Pt5Zn2Al (Pbam)

The starting structure is a calculated one from the Alexandria database (agm005968793).

r2SCAN: meta-GGA DFT (our DFT code), gave the structure
HSE06: hybrid DFT (our DFT code), at the r2SCAN geometry
PBEsol: plane-wave DFT (our DFT code), relaxed for itself
PET-OMat-S: machine-learned potential, relaxed for itself

Computing times, on virtual CPUs of a shared AMD EPYC server
Method | k-points | One run
r2SCAN (our DFT code) | 6×3×9 | 2 min on 1 CPU
r2SCAN (VASP) | 6×3×9 | not given
PBEsol (our DFT code) | 6×3×9 | 74 s on 1 CPU
r2SCAN+SOC (our DFT code) | 6×3×9 | 70 s on 4 CPUs
HSE06 (our DFT code) | 6×3×9 | 51 s on 12 CPUs
HISS (our DFT code) | 6×3×9 | 52 s on 12 CPUs
PET-OMat-S | n/a | under 1 s on 1 CPU
One run is the wall time to compute the 16-atom cell from scratch, at fixed geometry with those k-points, plus any analysis of its bands, orbitals and charges, which differs between methods.

HSE06 tends to make a metal's bands too wide and its moments too large, so a GGA is often nearer to measurement. The density of states is a broadened average over interpolated bands, and can be 20% or more from the value at the Fermi level itself.

Property | r2SCAN | HSE06 | PBEsol | PET-OMat-S
Formation energy (eV/atom) | −0.671 | n/a | −0.616 | −0.619
Volume per atom (Å³) | 14.50 | n/a | 14.31 | 14.89
Bulk modulus (GPa) | n/a | n/a | 222 | 189
Density of states within 0.4 eV of E_F (states/eV per atom) | 0.35 | 0.28 | 0.38 | n/a
Shear modulus (GPa) | n/a | n/a | 69 | 60
Debye temperature from elasticity (K) | n/a | n/a | 282 | 265
Highest phonon at Γ (cm⁻¹) | n/a | n/a | 338 | 323

It has no band gap in r2SCAN, and the states at the Fermi level are mainly Pt d. It has none in HSE06 or HISS either.

At 0 K, PBEsol finds no imaginary vibration at the zone centre.

The crystal is orthorhombic (Pbam). Its primitive cell in fractional coordinates:
a, b, c = 5.423, 10.657, 4.015 Å; α, β, γ = 90°, 90°, 90°
Al 0 0.5 0
Al 0.5 0 0
Zn 0.1831 0.861 0.5
Zn 0.8169 0.139 0.5
Zn 0.6831 0.639 0.5
Zn 0.3169 0.361 0.5
Pt 0 0 0
Pt 0.5 0.5 0
Pt 0.0676 0.2634 0
Pt 0.9324 0.7366 0
Pt 0.5676 0.2366 0
Pt 0.4324 0.7634 0
Pt 0.1971 0.6071 0.5
Pt 0.8029 0.3929 0.5
Pt 0.6971 0.8929 0.5
Pt 0.3029 0.1071 0.5